Relaxed structures: WMo6

Films of WMo6 with (001) faces were cut to different thicknesses. Each has the bulk's composition, and bare surfaces. Indices refer to the conventional cell of the ordered crystal (C2/m). On the cubic axes of the simpler crystal in which Mo and W aren't told apart, (001) is of the type {411}. The in-plane lattice was held at the bulk's, and all atoms relaxed.

WMo6 (C2/m), relaxed in PBE (GPAW):
{"group": "C2/m", "cell": {"a": 9.489, "b": 4.471, "c": 5.245, "beta": 95.8}, "sites": [["Mo", "4i", 0.0717, 0, 0.2857], ["Mo", "4i", 0.1427, 0.5, 0.571], ["Mo", "4i", 0.214, 0, 0.8575], ["W", "2b", 0, 0.5, 0]]}

The (001) surface of WMo6 (C2/m), 5.2 Å film, relaxed in PBE (GPAW):
7
Lattice="4.4706 0 0 -2.2353 4.7442 0 0 0 17.4824" pbc="T T F"
Mo 0 3.639 6.667
Mo 0 1.22 7.354
Mo 2.235 3.19 7.96
W 2.235 0.53 8.741
Mo 0 2.614 9.522
Mo 2.235 4.584 10.128
Mo 2.235 2.165 10.815

The (001) surface of WMo6 (C2/m), 10.4 Å film, relaxed in PBE (GPAW):
14
Lattice="4.4706 0 0 -2.2353 4.7442 0 0 0 22.7064" pbc="T T F"
Mo 0 3.622 6.704
Mo 0 1.153 7.341
Mo 2.235 3.178 7.985
W 2.235 0.532 8.705
Mo 0 2.603 9.513
Mo 2.235 4.724 10.226
Mo 2.235 2.101 10.99
Mo 0 4.234 11.717
Mo 0 1.611 12.481
Mo 2.235 3.732 13.193
W 2.235 1.058 14.001
Mo 0 3.157 14.721
Mo 0 0.437 15.365
Mo 2.235 2.712 16.002

The (001) surface of WMo6 (C2/m), 15.7 Å film, relaxed in PBE (GPAW):
21
Lattice="4.4706 0 0 -2.2353 4.7442 0 0 0 27.9304" pbc="T T F"
Mo 0 3.626 6.708
Mo 0 1.163 7.351
Mo 2.235 3.182 7.979
W 2.235 0.537 8.7
Mo 0 2.607 9.515
Mo 2.235 4.728 10.245
Mo 2.235 2.107 10.987
Mo 0 4.226 11.718
Mo 0 1.594 12.484
Mo 2.235 3.702 13.224
W 2.235 1.06 13.965
Mo 0 3.163 14.707
Mo 0 0.526 15.446
Mo 2.235 2.639 16.212
Mo 2.235 0.013 16.944
Mo 0 2.137 17.685
Mo 2.235 4.258 18.416
W 2.235 1.584 19.23
Mo 0 3.683 19.952
Mo 0 0.957 20.579
Mo 2.235 3.238 21.222
